Magnetic moments of V2SiO5 (Cmc21)

The starting structure is that of Bi2GeO5 (Cmc21), with Bi replaced by V, and Ge replaced by Si.

Method
VASP relaxed the atoms and the lattice in PBE+U, with PBE PAW potentials (O, Si, V_pv), a 520 eV cutoff, Gaussian smearing of 0.05 eV, U = 3.25 eV on V d and 5×5×5 k-points along the computed cell's own vectors. r2SCAN was run once at that geometry, with no U, from the same starting spins. The spins are collinear and spin–orbit coupling is left out, so no moment has an orbital part. An atom's moment is the part within a sphere round it, so the atoms' moments needn't add up to the cell's. In a test, such moments on V to Ni lay typically 0.2 to 0.4 μB from measured ordered moments. In a test, a search of spin orders like the one below ended with antiparallel spins for three in four known antiferromagnets, and with parallel ones for seven in eight ferromagnets.

Computing times, on virtual CPUs of a shared Intel Xeon server
Method | k-points | Work | Runs | Total CPU time
PBE+U (VASP) | 5×5×5 | 1 cell of 16 atoms, relaxed | 8 | 87 min
r2SCAN (VASP) | 5×5×5 | 1 cell of 16 atoms, fixed geometry | 1 | 32 min
A total includes any relaxation, mostly from another method's geometry, and further runs for band edges, spin states, other properties or references, whose cells and meshes can differ.

The atoms moved far, or the cell changed much in shape, as it relaxed. So its bonds may not be those of the starting structure. The PBE+U formation energy is against the pure elements, each relaxed by the same method but with no U on V. It includes the fitted corrections of Wang et al. (2021) that the Materials Project uses: −0.687 eV for each O and −1.700 eV for each V. In a test on known compounds, such values lay typically 0.05 eV per atom from measured enthalpies, and over 0.18 in one case of ten. It doesn't show whether the crystal is stable against other compounds.

Structure
The crystal is orthorhombic (Cmc21). Its 16-atom cell in extended XYZ format, in Å:
16
Lattice="7.0827 -2.4134 0 7.0827 2.4134 0 0 0 5.1616" pbc="T T T"
O 3.899 0.057 2.334
O 10.266 -0.057 4.915
O 3.899 -0.057 4.915
O 10.266 0.057 2.334
O 5.735 -1.93 1.974
O 8.43 1.93 4.555
O 7.083 -0.15 3.374
O 7.083 0.15 0.794
O 8.43 -1.93 1.974
O 5.735 1.93 4.555
Si 7.083 -1.021 1.952
Si 7.083 1.021 4.533
V 4.492 -1.484 3.58
V 9.673 1.484 0.999
V 4.492 1.484 0.999
V 9.673 -1.484 3.58

Spin moments in μB, in the same order of atoms:
PBE+U: 0.00 0.00 0.00 0.00 0.00 0.00 0.00 0.00 0.00 0.00 0.00 0.00 1.89 1.89 −1.89 −1.89
r2SCAN: 0.00 0.00 0.00 0.00 0.00 0.00 0.00 0.00 0.00 0.00 0.00 0.00 1.81 1.81 −1.81 −1.81

Results
Net spin moment of the 16-atom cell: PBE+U gives 0.00 μB, r2SCAN gives 0.00 μB
Formation energy: PBE+U gives −2.703 eV/atom
Volume: PBE+U gives 11.03 Å³ per atom

In PBE+U the state given has antiparallel spins that cancel, and a gap at the computed k-points. Its spins started with sizes of 3 μB on V. The crystal was first relaxed from a start with parallel spins, and two other patterns of signs were then tried at that geometry. The lower lay 28 meV per atom of V below the first state, so it was relaxed in its turn and is the one given. The first had parallel spins, with a net moment of 8.00 μB for this cell. An order that wasn't tried may lie lower. The relaxation kept the symmetry of the atoms and their starting spins. Any distortions of under 0.02 Å were then averaged out.